Relaxed structures: TaPt3Se8

One point defect at a time was put into TaPt3Se8: Se vacancy (site 4 of 4); Pt vacancy (site 1 of 2). The perfect cell has 36 atoms. Its lattice was held, and the atoms relaxed.

TaPt3Se8 (P-3m1), relaxed in r2SCAN+rVV10:
{"group": "P-3m1", "cell": {"a": 3.663, "c": 22.758}, "sites": [["Pt", "1b", 0, 0, 0.5], ["Pt", "2c", 0, 0, 0.2577], ["Se", "2d", "1/3", "2/3", 0.0685], ["Se", "2d", "1/3", "2/3", 0.3162], ["Se", "2d", "1/3", "2/3", 0.5587], ["Se", "2d", "1/3", "2/3", 0.8011], ["Ta", "1a", 0, 0, 0]]}

A neutral Se vacancy (site 4 of 4) in TaPt3Se8 (P-3m1), 36-atom cell, relaxed in r2SCAN+D3(BJ):
35
Lattice="0 6.3441 0 -5.4942 -3.1721 0 0 0 22.6154" pbc="T T T"
Ta -3.668 -0.003 0.075
Ta -0.172 0.326 0.073
Ta -1.636 2.859 0.073
Se -3.664 2.163 1.526
Se -1.791 5.261 1.525
Se -5.372 -0.987 1.807
Se -3.651 -2.079 4.544
Se -5.457 1.051 4.544
Se -1.766 1.096 4.54
Pt -5.458 -3.107 5.819
Pt -3.661 0.001 5.814
Pt -1.757 3.172 5.819
Se -1.795 -1.035 7.146
Se -3.626 2.136 7.146
Se -3.675 -2.107 9.855
Se -1.82 1.064 9.857
Se 0.001 4.215 9.855
Pt -3.659 0.002 11.195
Pt -1.836 3.174 11.193
Pt -0.001 6.339 11.193
Se -1.832 -1.058 12.534
Se -3.664 2.115 12.534
Se -0.002 2.114 12.515
Se -1.87 1.034 15.446
Se -3.7 -2.135 15.451
Se -0.036 4.206 15.451
Pt -3.699 -0.022 16.785
Pt -0.039 -0.021 16.781
Pt -1.869 3.148 16.781
Se -3.705 2.096 18.119
Se -0.036 2.093 18.122
Se -1.867 5.258 18.119
Se -1.949 0.989 20.972
Se -3.645 4.182 21.242
Se -0.032 4.268 21.242

A neutral Se vacancy (site 4 of 4) in TaPt3Se8 (P-3m1), 36-atom cell, relaxed in rVV10:
35
Lattice="0 6.4954 0 -5.6252 -3.2477 0 0 0 22.2415" pbc="T T T"
Ta -3.747 0.001 0.038
Ta -0.187 0.348 0.035
Ta -1.667 2.911 0.035
Se -3.746 2.217 1.497
Se -1.828 5.389 1.497
Se -5.496 -1.008 1.794
Se -3.754 -2.126 4.466
Se -5.593 1.06 4.466
Se -1.805 1.123 4.46
Pt -5.595 -3.182 5.764
Pt -3.756 -0.004 5.76
Pt -1.803 3.241 5.764
Se -1.844 -1.064 7.111
Se -3.719 2.183 7.111
Se -3.765 -2.158 9.695
Se -1.865 1.089 9.696
Se -0.002 4.314 9.695
Pt -3.746 0.002 11.063
Pt -1.884 3.25 11.062
Pt -0.002 6.487 11.062
Se -1.878 -1.085 12.424
Se -3.753 2.164 12.424
Se -0.004 2.163 12.399
Se -3.782 -2.183 15.106
Se -1.908 1.063 15.1
Se -0.031 4.311 15.106
Pt -3.78 -0.017 16.459
Pt -0.034 -0.017 16.456
Pt -1.907 3.226 16.456
Se -0.029 2.148 17.822
Se -3.788 2.152 17.819
Se -1.906 5.386 17.819
Se -1.998 1.011 20.531
Se -3.738 4.28 20.825
Se -0.037 4.366 20.826

A neutral Se vacancy (site 4 of 4) in TaPt3Se8 (P-3m1), 36-atom cell, relaxed in r2SCAN+rVV10:
35
Lattice="0 6.3446 0 -5.4946 -3.1723 0 0 0 22.7581" pbc="T T T"
Ta -3.668 -0.003 0.081
Ta -0.174 0.323 0.081
Ta -1.639 2.86 0.08
Se -3.667 2.162 1.536
Se -1.792 5.26 1.537
Se -5.374 -0.988 1.815
Se -3.647 -2.078 4.566
Se -5.455 1.053 4.566
Se -1.765 1.097 4.561
Pt -5.456 -3.105 5.844
Pt -3.66 0.003 5.839
Pt -1.754 3.173 5.844
Se -1.793 -1.034 7.173
Se -3.624 2.137 7.173
Se -3.673 -2.107 9.913
Se -5.492 1.045 9.913
Se -1.819 1.064 9.914
Pt -3.658 0.003 11.255
Pt -5.493 3.168 11.253
Pt -1.834 3.175 11.253
Se -3.662 2.116 12.596
Se 0 2.115 12.579
Se -1.83 5.287 12.596
Se -3.703 -2.137 15.568
Se -1.873 1.033 15.564
Se -0.039 4.205 15.568
Pt -3.702 -0.023 16.905
Pt -0.042 -0.023 16.901
Pt -1.871 3.146 16.901
Se -3.708 2.095 18.241
Se -0.039 2.092 18.244
Se -1.87 5.258 18.241
Se -1.95 0.989 21.12
Se -3.646 4.181 21.389
Se -0.033 4.269 21.39

A neutral Pt vacancy (site 1 of 2) in TaPt3Se8 (P-3m1), 36-atom cell, relaxed in r2SCAN+D3(BJ):
{"group": "P31m", "cell": {"a": 6.344, "c": 22.615}, "sites": [["Pt", "1a", 0, 0, 0.2619], ["Pt", "1a", 0, 0, 0.5086], ["Pt", "2b", "1/3", "2/3", 0.262], ["Pt", "2b", "1/3", "2/3", 0.5089], ["Pt", "2b", "1/3", "2/3", 0.7313], ["Se", "3c", 0, 0.3321, 0.0644], ["Se", "3c", 0, 0.3332, 0.3209], ["Se", "3c", 0, 0.3345, 0.5681], ["Se", "3c", 0, 0.3553, 0.7942], ["Se", "3c", 0, 0.6639, 0.6734], ["Se", "3c", 0, 0.6645, 0.9264], ["Se", "3c", 0, 0.6665, 0.4496], ["Se", "3c", 0, 0.6666, 0.2026], ["Ta", "1a", 0, 0, 0.994], ["Ta", "2b", "1/3", "2/3", 0.9959]]}

A neutral Pt vacancy (site 1 of 2) in TaPt3Se8 (P-3m1), 36-atom cell, relaxed in rVV10:
{"group": "P31m", "cell": {"a": 6.495, "c": 22.241}, "sites": [["Pt", "1a", 0, 0, 0.2615], ["Pt", "1a", 0, 0, 0.5047], ["Pt", "2b", "1/3", "2/3", 0.2615], ["Pt", "2b", "1/3", "2/3", 0.5047], ["Pt", "2b", "1/3", "2/3", 0.7353], ["Se", "3c", 0, 0.3316, 0.0679], ["Se", "3c", 0, 0.3334, 0.3225], ["Se", "3c", 0, 0.3355, 0.5666], ["Se", "3c", 0, 0.3455, 0.7982], ["Se", "3c", 0, 0.6632, 0.6746], ["Se", "3c", 0, 0.6634, 0.9261], ["Se", "3c", 0, 0.6668, 0.2002], ["Se", "3c", 0, 0.6669, 0.4436], ["Ta", "1a", 0, 0, 0.9951], ["Ta", "2b", "1/3", "2/3", 0.998]]}

A neutral Pt vacancy (site 1 of 2) in TaPt3Se8 (P-3m1), 36-atom cell, relaxed in r2SCAN+rVV10:
{"group": "P31m", "cell": {"a": 6.345, "c": 22.758}, "sites": [["Pt", "1a", 0, 0, 0.2614], ["Pt", "1a", 0, 0, 0.5095], ["Pt", "2b", "1/3", "2/3", 0.2615], ["Pt", "2b", "1/3", "2/3", 0.5097], ["Pt", "2b", "1/3", "2/3", 0.7314], ["Se", "3c", 0, 0.3322, 0.0636], ["Se", "3c", 0, 0.3332, 0.3202], ["Se", "3c", 0, 0.3345, 0.5687], ["Se", "3c", 0, 0.3558, 0.7941], ["Se", "3c", 0, 0.6641, 0.6739], ["Se", "3c", 0, 0.6646, 0.9263], ["Se", "3c", 0, 0.6665, 0.4507], ["Se", "3c", 0, 0.6666, 0.2024], ["Ta", "1a", 0, 0, 0.9937], ["Ta", "2b", "1/3", "2/3", 0.9954]]}
